Relaxed structures: Ti2BC

Films of Ti2BC were cut with (010) or (100) faces. Each has the bulk's composition, and bare surfaces. Indices refer to the conventional cell of the ordered crystal (P21/m). The in-plane lattice was held at the bulk's, and all atoms relaxed.

The (010) surface of Ti2BC (P21/m), 9.1 Å film, relaxed in PBEsol:
24
Lattice="6.172 0 0 -0.9136 4.3748 0 0 0 20.6248" pbc="T T F"
Ti 0.691 0.668 6.489
C 3.257 3.64 6.499
Ti 3.827 1.336 6.636
B -0.324 2.622 6.643
C 2.204 0.992 7.875
Ti 1.648 3.154 7.88
B 5.557 1.722 8.081
Ti 4.417 3.707 8.118
Ti 0.912 0.727 9.538
Ti 3.658 1.267 9.542
B -0.322 2.64 9.575
C 2.992 3.415 9.552
C 2.267 0.96 11.073
B 5.58 1.735 11.05
Ti 1.601 3.108 11.083
Ti 4.346 3.648 11.087
Ti 0.842 0.667 12.507
B -0.299 2.653 12.544
Ti 3.611 1.221 12.745
C 3.054 3.383 12.75
B 5.582 1.753 13.982
Ti 1.431 3.039 13.989
C 2.001 0.734 14.126
Ti 4.567 3.707 14.135
